Relaxed structures: MnPS3

Biaxial strain was applied to MnPS3 in the (001) plane. Positive strain is tensile. Indices refer to the conventional cell of the ordered crystal (C2/m). The atoms and the rest of the lattice relaxed, so that the only stress is the imposed one.

MnPS3 (C2/m), -3% biaxial strain in the (001) plane, spin-polarized, relaxed in rev-vdW-DF2 (VASP):
{"group": "C2/m", "cell": {"a": 5.814, "b": 10.084, "c": 6.753, "beta": 106.37}, "sites": [["Mn", "4g", 0, 0.3323, 0], ["P", "4i", 0.0564, 0, 0.1717], ["S", "4i", 0.2459, 0.5, 0.2532], ["S", "8j", 0.2483, 0.3318, 0.7452]]}

MnPS3 (C2/m), -1.5% biaxial strain in the (001) plane, spin-polarized, relaxed in rev-vdW-DF2 (VASP):
{"group": "C2/m", "cell": {"a": 5.904, "b": 10.24, "c": 6.726, "beta": 106.87}, "sites": [["Mn", "4g", 0, 0.3321, 0], ["P", "4i", 0.0572, 0, 0.1722], ["S", "4i", 0.2492, 0.5, 0.2516], ["S", "8j", 0.2495, 0.3334, 0.7465]]}

MnPS3 (C2/m), +1.5% biaxial strain in the (001) plane, spin-polarized, relaxed in rev-vdW-DF2 (VASP):
{"group": "C2/m", "cell": {"a": 6.083, "b": 10.552, "c": 6.665, "beta": 107.45}, "sites": [["Mn", "4g", 0, 0.3321, 0], ["P", "4i", 0.0573, 0, 0.1733], ["S", "4i", 0.246, 0, 0.7513], ["S", "8j", 0.2461, 0.1635, 0.2511]]}

MnPS3 (C2/m), +3% biaxial strain in the (001) plane, spin-polarized, relaxed in rev-vdW-DF2 (VASP):
{"group": "C2/m", "cell": {"a": 6.173, "b": 10.708, "c": 6.637, "beta": 107.78}, "sites": [["Mn", "4g", 0, 0.332, 0], ["P", "4i", 0.0573, 0, 0.1739], ["S", "4i", 0.2436, 0, 0.7525], ["S", "8j", 0.244, 0.162, 0.2502]]}

MnPS3 (C2/m), +3% biaxial strain in the (001) plane, other dimensions held, spin-polarized, relaxed in rev-vdW-DF2 (VASP):
{"group": "C2/m", "cell": {"a": 6.174, "b": 10.708, "c": 6.713, "beta": 107.65}, "sites": [["Mn", "4g", 0, 0.3322, 0], ["P", "4i", 0.0569, 0, 0.172], ["S", "4i", 0.2437, 0, 0.7545], ["S", "8j", 0.2436, 0.1619, 0.248]]}
